Relaxed structures: SnGe3

Shear strain was applied to SnGe3 between [1-100] and [0001]. The strain is the decrease of the right angle between them, in hundredths of a radian. Only the atoms relaxed in the strained cells.

SnGe3 (P3m1), +1.5% shear strain between [1-100] and [0001], relaxed in PBE (GPAW):
{"group": "Cm", "cell": {"a": 7.309, "b": 4.219, "c": 6.972, "beta": 90.86}, "sites": [["Ge", "2a", 0.333, 0, 0.923], ["Ge", "2a", 0.3335, 0, 0.5632], ["Ge", "2a", 0.4993, 0.5, 0.4501], ["Sn", "2a", 0.001, 0, 0.0638]]}

SnGe3 (P3m1), +3% shear strain between [1-100] and [0001], relaxed in PBE (GPAW):
{"group": "Cm", "cell": {"a": 7.309, "b": 4.219, "c": 6.973, "beta": 91.72}, "sites": [["Ge", "2a", 0.3327, 0, 0.923], ["Ge", "2a", 0.3336, 0, 0.5632], ["Ge", "2a", 0.4984, 0.5, 0.45], ["Sn", "2a", 0.002, 0, 0.0638]]}

SnGe3 (P3m1), +4.5% shear strain between [1-100] and [0001], relaxed in PBE (GPAW):
{"group": "Cm", "cell": {"a": 7.31, "b": 4.219, "c": 6.974, "beta": 92.58}, "sites": [["Ge", "2a", 0.3324, 0, 0.9229], ["Ge", "2a", 0.3337, 0, 0.5632], ["Ge", "2a", 0.4976, 0.5, 0.45], ["Sn", "2a", 0.003, 0, 0.0639]]}
